Relaxed structures: Li2In2S3Se

In Li2In2S3Se, a fraction x of the In atoms was replaced by Ga. Every composition used one cell of 8 atoms with 2 of these sites, and the atoms and the lattice relaxed.

Li2In2S3Se (C2), relaxed in LDA (GPAW):
{"group": "C2", "cell": {"a": 12.52, "b": 5.616, "c": 5.705, "beta": 116.78}, "sites": [["In", "4c", 0.1252, 0.4829, 0.3787], ["Li", "4c", 0.1324, 0.998, 0.8687], ["S", "2b", 0, 0.2263, 0.5], ["S", "4c", 0.2496, 0.2347, 0.246], ["Se", "2a", 0, 0.76, 0]]}

Li2InGaS3Se (P1), relaxed in PBEsol (our DFT code):
8
Lattice="6.1014 -2.8257 -0.046 6.0963 2.8143 -0.0512 -2.5926 -0.0024 5.0968" pbc="T T T"
Se 6.111 1.366 0.067
Li 10.239 -0.01 0.575
S 8.411 -1.417 1.226
Ga 6.653 -0.111 1.88
S 4.904 -1.467 2.45
In 2.963 -0.097 3.126
S 7.176 1.224 3.664
Li -0.641 -0.013 4.412

Li2InGaS3Se (P1), relaxed in LDA (GPAW):
8
Lattice="6.0602 -2.79 -0.0342 6.0563 2.7813 -0.0366 -2.5648 -0.0004 5.0387" pbc="T T T"
Se 6.069 1.369 0.069
Li 10.173 -0.01 0.592
S 8.37 -1.406 1.219
Ga 6.61 -0.103 1.869
S 4.866 -1.463 2.44
In 2.949 -0.094 3.101
S 7.136 1.22 3.659
Li -0.626 -0.013 4.368
